Relaxed structures: Ga4N3P

The amount of C in Ga4N3P was varied, by putting it in place of one N atom (site 2 of 2) in cells of 32 and 16 atoms. In each cell the atoms and the lattice relaxed.

Ga4N3P (I-42m), relaxed in BEEF-vdW (VASP):
{"group": "I-42m", "cell": {"a": 4.827, "c": 9.53}, "sites": [["Ga", "8i", 0.2243, 0.2243, 0.1347], ["N", "2a", 0, 0, 0], ["N", "4d", 0, 0.5, 0.25], ["P", "2b", 0, 0, 0.5]]}

C substituting for N (site 2 of 2) in Ga4N3P (I-42m), 8.33% C, spin-polarized, relaxed in r2SCAN (VASP):
{"group": "I-4m2", "cell": {"a": 6.713, "c": 19.02}, "sites": [["C", "2a", 0, 0, 0], ["Ga", "8i", 0, 0.2224, 0.07], ["Ga", "8i", 0, 0.2232, 0.5675], ["Ga", "8i", 0, 0.2743, 0.3164], ["Ga", "8i", 0, 0.2775, 0.8176], ["N", "2b", 0, 0, 0.5], ["N", "2c", 0, 0.5, 0.25], ["N", "2d", 0, 0.5, 0.75], ["N", "16j", 0.2477, 0.2478, 0.3741], ["P", "4e", 0, 0, 0.2483], ["P", "4f", 0, 0.5, 0.0004]]}

C substituting for N (site 2 of 2) in Ga4N3P (I-42m), 8.33% C, spin-polarized, relaxed in PBEsol (VASP):
{"group": "I-4m2", "cell": {"a": 6.699, "c": 18.955}, "sites": [["C", "2a", 0, 0, 0], ["Ga", "8i", 0, 0.2214, 0.0702], ["Ga", "8i", 0, 0.2227, 0.5675], ["Ga", "8i", 0, 0.2747, 0.3165], ["Ga", "8i", 0, 0.2782, 0.8178], ["N", "2b", 0, 0, 0.5], ["N", "2c", 0, 0.5, 0.25], ["N", "2d", 0, 0.5, 0.75], ["N", "16j", 0.2476, 0.2478, 0.3741], ["P", "4e", 0, 0, 0.2482], ["P", "4f", 0, 0.5, 0.0006]]}

C substituting for N (site 2 of 2) in Ga4N3P (I-42m), 8.33% C, spin-polarized, relaxed in BEEF-vdW (VASP):
{"group": "I-4m2", "cell": {"a": 6.801, "c": 19.278}, "sites": [["C", "2a", 0, 0, 0], ["Ga", "8i", 0, 0.2224, 0.0699], ["Ga", "8i", 0, 0.2239, 0.5672], ["Ga", "8i", 0, 0.2737, 0.3163], ["Ga", "8i", 0, 0.2771, 0.8173], ["N", "2b", 0, 0, 0.5], ["N", "2c", 0, 0.5, 0.25], ["N", "2d", 0, 0.5, 0.75], ["N", "16j", 0.2479, 0.2479, 0.6259], ["P", "4e", 0, 0, 0.2484], ["P", "4f", 0, 0.5, 0.0007]]}

C substituting for N (site 2 of 2) in Ga4N3P (I-42m), 16.7% C, relaxed in r2SCAN (VASP):
16
Lattice="-2.3605 2.3605 -4.8246 -2.3605 2.3605 4.8246 4.7227 4.7227 0" pbc="T T T"
N 0.016 2.376 -2.412
N 2.347 4.707 -2.412
Ga -1.051 3.67 -1.3
Ga 1.053 5.774 -1.3
P -2.361 2.361 0.008
N 0.001 4.722 0.003
Ga -1.046 1.046 1.344
Ga -3.675 3.675 1.344
Ga 1.063 3.66 1.292
Ga -1.061 5.784 1.292
N 0.015 2.376 2.413
N 2.346 4.708 2.413
Ga -1.305 3.416 3.489
Ga 1.307 6.028 3.489
C -2.361 2.361 4.82
P 0.001 4.722 4.816

C substituting for N (site 2 of 2) in Ga4N3P (I-42m), 16.7% C, relaxed in PBEsol (VASP):
16
Lattice="-2.3536 2.3536 -4.8116 -2.3536 2.3536 4.8116 4.712 4.712 0" pbc="T T T"
N 0.015 2.37 -2.406
N -2.337 4.723 -2.406
N 2.342 4.696 -2.406
N -0.011 7.049 -2.406
Ga -1.045 3.662 -1.296
Ga 1.05 5.757 -1.296
P -2.354 2.354 0.012
N 0.002 4.71 0.004
Ga -1.036 1.036 1.344
Ga -3.671 3.671 1.344
Ga 1.06 3.652 1.29
Ga -1.055 5.767 1.29
Ga -1.305 3.402 3.475
Ga 1.309 6.017 3.475
C -2.354 2.354 4.804
P 0.002 4.71 4.799

C substituting for N (site 2 of 2) in Ga4N3P (I-42m), 16.7% C, relaxed in BEEF-vdW (VASP):
16
Lattice="-2.3927 2.3927 -4.8854 -2.3927 2.3927 4.8854 4.7875 4.7875 0" pbc="T T T"
N 0.015 2.407 -2.443
N 2.38 4.772 -2.443
Ga -1.069 3.717 -1.311
Ga 1.071 5.856 -1.311
P -2.393 2.393 0.011
N 0.001 4.786 0.004
Ga 1.08 3.708 1.306
Ga -1.078 5.865 1.306
Ga -1.059 1.059 1.356
Ga -3.726 3.726 1.356
N 0.014 2.408 2.443
N 2.379 4.773 2.443
Ga -1.322 3.464 3.535
Ga 1.324 6.109 3.535
C -2.393 2.393 4.879
P 0.001 4.786 4.875
